Relaxed structures: InBiPCl

Sheets with different numbers of (0001) layers were taken from layered InBiPCl, stacked as in the bulk. Each sheet stands free in vacuum, and its atoms and in-plane lattice relaxed.

A sheet of InBiPCl (R3m), 1 layer, relaxed in PBE+D3(BJ) (VASP):
4
Lattice="3.9911 0 0 -1.9955 3.4564 0 0 0 18.0157" pbc="T T F"
Bi 0 2.304 6.526
P 0 0 7.997
In 1.996 1.152 9.804
Cl 0 2.304 11.372

A sheet of InBiPCl (R3m), 2 layers, relaxed in PBE+D3(BJ) (VASP):
8
Lattice="3.9824 0 0 -1.9912 3.4488 0 0 0 25.4177" pbc="T T F"
Bi 0 2.299 6.316
P 0 0 7.785
In 1.991 1.15 9.632
Cl 0 2.299 11.359
Bi 0 0 14.045
P 1.991 1.15 15.53
In 0 2.299 17.381
Cl 0 0 18.96

A sheet of InBiPCl (R3m), 3 layers, relaxed in PBE+D3(BJ) (VASP):
12
Lattice="4.0032 0 0 -2.0016 3.4669 0 0 0 32.8196" pbc="T T F"
Bi 0 2.311 6.234
P 0 0 7.691
In 2.002 1.156 9.521
Cl 0 2.311 11.271
Bi 0 0 13.852
P 2.002 1.156 15.311
In 0 2.311 17.203
Cl 0 0 18.946
Bi 2.002 1.156 21.55
P 0 2.311 23.027
In 0 0 24.871
Cl 2.002 1.156 26.442
